Relaxed structures: MgAl2O4

Biaxial strain was applied to MgAl2O4 in the (110) plane. Positive strain is tensile. The atoms and the rest of the lattice relaxed, so that the only stress is the imposed one.

MgAl2O4 (Fd-3m), relaxed in HSE06 (VASP):
{"group": "Fd-3m", "origin": 2, "cell": {"a": 8.079}, "sites": [["Al", "16c", 0, 0, 0], ["Mg", "8b", 0.125, 0.125, 0.625], ["O", "32e", 0.0136, 0.0136, 0.2364]]}

MgAl2O4 (Fd-3m), -0.5% biaxial strain in the (110) plane, relaxed in HSE06 (VASP):
{"group": "Imma", "cell": {"a": 5.684, "b": 5.73, "c": 8.038}, "sites": [["Al", "4a", 0, 0, 0], ["Al", "4d", 0.25, 0.25, 0.75], ["Mg", "4e", 0, 0.25, 0.374], ["O", "8h", 0, 0.0277, 0.7633], ["O", "8i", 0.2228, 0.25, 0.9869]]}

MgAl2O4 (Fd-3m), -0.5% biaxial strain in the (110) plane, relaxed in PBEsol (VASP):
{"group": "Imma", "cell": {"a": 5.703, "b": 5.75, "c": 8.065}, "sites": [["Al", "4a", 0, 0, 0], ["Al", "4d", 0.25, 0.25, 0.75], ["Mg", "4e", 0, 0.25, 0.374], ["O", "8h", 0, 0.0275, 0.7632], ["O", "8i", 0.223, 0.25, 0.9871]]}

MgAl2O4 (Fd-3m), -0.5% biaxial strain in the (110) plane, relaxed in r2SCAN (VASP):
{"group": "Imma", "cell": {"a": 5.683, "b": 5.73, "c": 8.038}, "sites": [["Al", "4a", 0, 0, 0], ["Al", "4d", 0.25, 0.25, 0.75], ["Mg", "4e", 0, 0.25, 0.374], ["O", "8h", 0, 0.0275, 0.7633], ["O", "8i", 0.223, 0.25, 0.987]]}

MgAl2O4 (Fd-3m), -1% biaxial strain in the (110) plane, relaxed in HSE06 (VASP):
{"group": "Imma", "cell": {"a": 5.655, "b": 5.749, "c": 7.998}, "sites": [["Al", "4a", 0, 0, 0], ["Al", "4d", 0.25, 0.25, 0.75], ["Mg", "4e", 0, 0.25, 0.373], ["O", "8h", 0, 0.0281, 0.763], ["O", "8i", 0.2229, 0.25, 0.9875]]}

MgAl2O4 (Fd-3m), -1% biaxial strain in the (110) plane, relaxed in PBEsol (VASP):
{"group": "Imma", "cell": {"a": 5.674, "b": 5.769, "c": 8.024}, "sites": [["Al", "4a", 0, 0, 0], ["Al", "4d", 0.25, 0.25, 0.75], ["Mg", "4e", 0, 0.25, 0.3729], ["O", "8h", 0, 0.0279, 0.7629], ["O", "8i", 0.2231, 0.25, 0.9876]]}

MgAl2O4 (Fd-3m), -1.5% biaxial strain in the (110) plane, relaxed in HSE06 (VASP):
{"group": "Imma", "cell": {"a": 5.627, "b": 5.768, "c": 7.958}, "sites": [["Al", "4a", 0, 0, 0], ["Al", "4d", 0.25, 0.25, 0.75], ["Mg", "4e", 0, 0.25, 0.3718], ["O", "8h", 0, 0.0286, 0.7627], ["O", "8i", 0.2229, 0.25, 0.9881]]}

MgAl2O4 (Fd-3m), -1.5% biaxial strain in the (110) plane, relaxed in PBEsol (VASP):
{"group": "Imma", "cell": {"a": 5.645, "b": 5.789, "c": 7.984}, "sites": [["Al", "4a", 0, 0, 0], ["Al", "4d", 0.25, 0.25, 0.75], ["Mg", "4e", 0, 0.25, 0.3717], ["O", "8h", 0, 0.0284, 0.7625], ["O", "8i", 0.2231, 0.25, 0.9883]]}

MgAl2O4 (Fd-3m), -1.5% biaxial strain in the (110) plane, relaxed in r2SCAN (VASP):
{"group": "Imma", "cell": {"a": 5.626, "b": 5.768, "c": 7.957}, "sites": [["Al", "4a", 0, 0, 0], ["Al", "4d", 0.25, 0.25, 0.75], ["Mg", "4e", 0, 0.25, 0.3718], ["O", "8h", 0, 0.0285, 0.7626], ["O", "8i", 0.2231, 0.25, 0.9882]]}

MgAl2O4 (Fd-3m), -1.5% biaxial strain in the (110) plane, other dimensions held, relaxed in HSE06 (VASP):
{"group": "Imma", "cell": {"a": 5.627, "b": 5.713, "c": 7.958}, "sites": [["Al", "4a", 0, 0, 0], ["Al", "4d", 0.25, 0.25, 0.75], ["Mg", "4e", 0, 0.25, 0.3731], ["O", "8h", 0, 0.0277, 0.7629], ["O", "8i", 0.2232, 0.25, 0.9876]]}

MgAl2O4 (Fd-3m), -1.5% biaxial strain in the (110) plane, other dimensions held, relaxed in PBEsol (VASP):
{"group": "Imma", "cell": {"a": 5.645, "b": 5.731, "c": 7.984}, "sites": [["Al", "4a", 0, 0, 0], ["Al", "4d", 0.25, 0.25, 0.75], ["Mg", "4e", 0, 0.25, 0.373], ["O", "8h", 0, 0.0275, 0.7627], ["O", "8i", 0.2234, 0.25, 0.9878]]}

MgAl2O4 (Fd-3m), -1.5% biaxial strain in the (110) plane, other dimensions held, relaxed in r2SCAN (VASP):
{"group": "Imma", "cell": {"a": 5.626, "b": 5.712, "c": 7.957}, "sites": [["Al", "4a", 0, 0, 0], ["Al", "4d", 0.25, 0.25, 0.75], ["Mg", "4e", 0, 0.25, 0.373], ["O", "8h", 0, 0.0276, 0.7628], ["O", "8i", 0.2234, 0.25, 0.9877]]}
